Relaxed structures: CaSi

Films of CaSi with (001) faces were cut to different thicknesses. Each has the bulk's composition, and bare surfaces. The in-plane lattice was held at the bulk's, and all atoms relaxed.

CaSi (Cmcm), relaxed in PBE (Quantum ESPRESSO):
{"group": "Cmcm", "cell": {"a": 4.525, "b": 10.748, "c": 3.895}, "sites": [["Ca", "4c", 0, 0.1394, 0.75], ["Si", "4c", 0, 0.4309, 0.75]]}

The (001) surface of CaSi (Cmcm), 3.9 Å film, relaxed in PBE (Quantum ESPRESSO):
4
Lattice="5.8309 0.0012 0 -1.7568 4.1702 0 0 0 14.9499" pbc="T T F"
Ca 1.349 0.569 6.434
Si 4.218 1.777 6.627
Si -0.144 2.394 8.323
Ca 2.725 3.603 8.515

The (001) surface of CaSi (Cmcm), 15.6 Å film, relaxed in PBE (Quantum ESPRESSO):
16
Lattice="5.8309 0.0012 0 -1.7568 4.1702 0 0 0 26.6494" pbc="T T F"
Ca 1.301 0.548 6.27
Si 4.327 1.823 6.413
Ca 2.667 3.579 8.31
Si -0.258 2.347 8.383
Ca 1.369 0.577 10.33
Si 4.29 1.807 10.38
Ca 2.702 3.594 12.323
Si -0.204 2.369 12.351
Ca 1.372 0.578 14.327
Si 4.278 1.802 14.298
Si -0.216 2.364 16.269
Ca 2.705 3.595 16.319
Ca 1.407 0.593 18.339
Si 4.332 1.825 18.266
Si -0.253 2.349 20.237
Ca 2.773 3.623 20.379
